Computed properties of CuSbCl2I2 (P3m1)

CuSbCl2I2 was built from AgSbCl2I2 (P3m1; itself made from CdI2 by substitution) by replacing Ag by Cu.

PBE+D3(BJ): plane-wave DFT (GPAW), gave the structure

Computing times, on virtual CPUs of a shared server
Method | k-points | One run
PBE+D3(BJ) (GPAW) | 10×10×4 | 3.6 min on 2 CPUs
One run is the wall time to compute the 6-atom cell from scratch, at fixed geometry with those k-points, plus any analysis of its bands, orbitals and charges, which differs between methods.

A machine-learned potential finds that this structure, once disturbed, distorts and gains at least 169 meV per atom. The density of states is a broadened average over interpolated bands, and can be 20% or more from the value at the Fermi level itself. The formation energy's elemental references include the I2 molecule.

Method | Formation energy (eV/atom) | Volume per atom (Å³) | Density of states at E_F (states/eV per atom)
PBE+D3(BJ) | −0.397 | 27.83 | 0.66

It has no band gap in PBE+D3(BJ), and the states at the Fermi level are mainly Cu d and I p.

data_CuSbCl2I2
_symmetry_space_group_name_H-M 'P3m1'
_symmetry_Int_Tables_number 156
_cell_length_a 4.146
_cell_length_b 4.146
_cell_length_c 11.217
_cell_angle_alpha 90
_cell_angle_beta 90
_cell_angle_gamma 120
loop_
_atom_site_label
_atom_site_fract_x
_atom_site_fract_y
_atom_site_fract_z
Cl1 0.6667 0.3333 0.367
Cl2 0.3333 0.6667 0.8673
Cu1 0.6667 0.3333 0
Sb1 0.3333 0.6667 0.4938
I1 0 0 0.661
I2 0 0 0.1108